Relaxed structures: MgGeTe2

In MgGeTe2, every Te atom was replaced by S or Se. Each began in the structure of MgGeTe2, and the atoms and the lattice relaxed within its symmetry.

MgGeTe2 (R-3m), relaxed in PBEsol (VASP):
{"group": "R-3m", "cell": {"a": 4.209, "c": 20.369}, "sites": [["Ge", "3b", 0, 0, 0.5], ["Mg", "3a", 0, 0, 0], ["Te", "6c", 0, 0, 0.2502]]}

MgGeTe2 (R-3m), relaxed in r2SCAN-L (VASP):
{"group": "R-3m", "cell": {"a": 4.242, "c": 20.635}, "sites": [["Ge", "3b", 0, 0, 0.5], ["Mg", "3a", 0, 0, 0], ["Te", "6c", 0, 0, 0.252]]}

MgGeTe2 (R-3m), relaxed in AM05 (SIESTA):
{"group": "R-3m", "cell": {"a": 4.248, "c": 20.551}, "sites": [["Ge", "3b", 0, 0, 0.5], ["Mg", "3a", 0, 0, 0], ["Te", "6c", 0, 0, 0.2506]]}

MgGeS2 (R-3m), relaxed in PBEsol (VASP):
{"group": "R-3m", "cell": {"a": 3.75, "c": 18.3}, "sites": [["Ge", "3b", 0, 0, 0.5], ["Mg", "3a", 0, 0, 0], ["S", "6c", 0, 0, 0.2535]]}

MgGeS2 (R-3m), relaxed in r2SCAN-L (VASP):
{"group": "R-3m", "cell": {"a": 3.767, "c": 18.504}, "sites": [["Ge", "3b", 0, 0, 0.5], ["Mg", "3a", 0, 0, 0], ["S", "6c", 0, 0, 0.2554]]}

MgGeS2 (R-3m), relaxed in AM05 (SIESTA):
{"group": "R-3m", "cell": {"a": 3.781, "c": 18.439}, "sites": [["Ge", "3b", 0, 0, 0.5], ["Mg", "3a", 0, 0, 0], ["S", "6c", 0, 0, 0.2536]]}

MgGeSe2 (R-3m), relaxed in PBEsol (VASP):
{"group": "R-3m", "cell": {"a": 3.926, "c": 19.106}, "sites": [["Ge", "3b", 0, 0, 0.5], ["Mg", "3a", 0, 0, 0], ["Se", "6c", 0, 0, 0.2526]]}
